Relaxed structures: Fe

Films of Fe with (0001) faces were cut to different thicknesses. Each has the bulk's composition, and bare surfaces. The in-plane lattice was held at the bulk's, and all atoms relaxed.

The (0001) surface of Fe (P63/mmc), 3.8 Å film, relaxed in PBEsol (doubtful):
2
Lattice="2.4294 0 0 -1.2147 2.104 0 0 0 14.9199" pbc="T T F"
Fe 1.215 0.701 6.565
Fe 0 1.403 8.355

The (0001) surface of Fe (P63/mmc), 5.8 Å film, relaxed in PBEsol (doubtful):
3
Lattice="2.4294 0 0 -1.2147 2.104 0 0 0 16.8397" pbc="T T F"
Fe 1.215 0.701 6.56
Fe 0 1.403 8.42
Fe 1.215 0.701 10.28

The (0001) surface of Fe (P63/mmc), 7.7 Å film, relaxed in PBEsol (doubtful):
4
Lattice="2.4294 0 0 -1.2147 2.104 0 0 0 18.7596" pbc="T T F"
Fe 1.215 0.701 6.555
Fe 0 1.403 8.411
Fe 1.215 0.701 10.349
Fe 0 1.403 12.205

The (0001) surface of Fe (P63/mmc), 9.6 Å film, relaxed in PBEsol (doubtful):
5
Lattice="2.4294 0 0 -1.2147 2.104 0 0 0 20.6794" pbc="T T F"
Fe 1.215 0.701 6.55
Fe 0 1.403 8.404
Fe 1.215 0.701 10.34
Fe 0 1.403 12.275
Fe 1.215 0.701 14.129
